Crystal record: Mo2Rh3 (P-3m1)

This crystal was built from Mo2Ru3 (P-3m1; itself made from Ru by substitution) by replacing Ru by Rh.

Method
The geometry is from r2SCAN (VASP, 450 eV cutoff) under symmetry constraints. Values from the machine-learned potential MACE-MPA-0 follow a separate relaxation.

Computing times, on virtual CPUs of a shared server
Method | k-points | Work | Runs | Total CPU time
r2SCAN (VASP) | 14×14×2 | 4 cells of 10 atoms, relaxed | 21 | 4.8 h
MACE-MPA-0 | n/a | 4 cells of 10 atoms, relaxed, some with phonons | 70 | 0.5 min
This crystal was computed as one of a series. A total includes any relaxation, mostly from another method's geometry, and further runs for band edges, spin states, other properties or references, whose cells and meshes can differ.

A machine-learned potential finds that this structure, once disturbed, distorts and gains at least 54 meV per atom. The density of states is a broadened average over interpolated bands, and can be 20% or more from the value at the Fermi level itself.

Structure
The crystal is trigonal (P-3m1). Its primitive cell in extended XYZ format, in Å:
10
Lattice="2.7296 0 0 -1.3648 2.3639 0 0 0 22.7035" pbc="T T T"
Mo 1.365 0.788 7.622
Mo 0 1.576 10.108
Mo 1.365 0.788 12.596
Mo 0 1.576 15.081
Rh 0 1.576 1.083
Rh 1.365 0.788 3.259
Rh 0 1.576 5.483
Rh 1.365 0.788 17.22
Rh 0 1.576 19.444
Rh 1.365 0.788 21.621

Properties
Property | Method and value
Formation energy (eV/atom) | r2SCAN gives 0.119, MACE-MPA-0 gives 0.095
Volume per atom (Å³) | r2SCAN gives 14.65, MACE-MPA-0 gives 14.77
Density of states at E_F (states/eV per atom) | r2SCAN gives 1.28

It has no band gap in r2SCAN, and the states at the Fermi level are mainly Rh d and Mo d.

Stability
At 0 K, MACE-MPA-0 finds it unstable, with imaginary vibration at the zone centre (down to 58i cm⁻¹). In r2SCAN it is unstable against its elements.